Tetragonal Rb4GaBr5 from first principles

This crystal was derived from K4GaBr5 (I4) by replacing K by Rb.

HSE06: hybrid DFT (our DFT code), gave the structure
r2SCAN: meta-GGA DFT (our DFT code), relaxed for itself
PBEsol+SOC: plane-wave DFT (GPAW), at the HSE06 geometry
PET-OMat-S: machine-learned potential, relaxed for itself

Computing times, on virtual CPUs of a shared AMD EPYC server
Method | k-points | One run
HSE06 (our DFT code) | 5×5×5 | 57 s on 6 CPUs
r2SCAN (our DFT code) | 5×5×5 | 89 s on 1 CPU
PBEsol+SOC (GPAW) | 5×5×5 | not given
LAK (VASP) | 5×5×5 | not given
TASK (VASP) | 5×5×5 | not given
r2SCAN0 (our DFT code) | 3×3×3 | 69 s on 2 CPUs
PET-OMat-S | n/a | under 1 s on 1 CPU
One run is the wall time to compute the 10-atom cell from scratch, at fixed geometry with those k-points, plus any analysis of its bands, orbitals and charges, which differs between methods. Semilocal runs correct the energies, forces and stresses of r2SCAN0 (our DFT code) for a coarse k-mesh, and a single run's time leaves them out.

The formation energy's elemental references include the Br2 molecule.

The crystal is tetragonal, I4 (No. 79), with a = 10.831 Å, c = 6.939 Å. Its sites are Rb 8c (0.4014, 0.2012, 0.497); Ga 2a (0, 0, 0.482); Br 2a (0, 0, 0.081), 8c (0.0955, 0.2900, 0.497). Rb has 6 Br at 3.43 to 3.53 Å; Ga has 5 Br at 2.78 to 3.31 Å.

At 0 K, HSE06 finds no imaginary vibration at the zone centre.

Property | Method and value
Band gap (eV) | HSE06 gives 4.52, r2SCAN gives 4.00, PBEsol+SOC gives 3.59
Formation energy (eV/atom) | HSE06 gives −1.660, r2SCAN gives −1.779, PET-OMat-S gives −1.625
Volume per atom (Å³) | HSE06 gives 40.70, r2SCAN gives 39.68, PET-OMat-S gives 41.42
Bulk modulus (GPa) | PET-OMat-S gives 11
Harmonic-mean electron mass (m_e) | r2SCAN gives 0.736
Harmonic-mean hole mass (m_e) | r2SCAN gives 1.82
Shear modulus (GPa) | PET-OMat-S gives 6
Debye temperature from elasticity (K) | PET-OMat-S gives 128
Highest TO phonon at Γ (cm⁻¹) | HSE06 gives 115, r2SCAN gives 128, PET-OMat-S gives 112

In HSE06 the gap is nearly direct.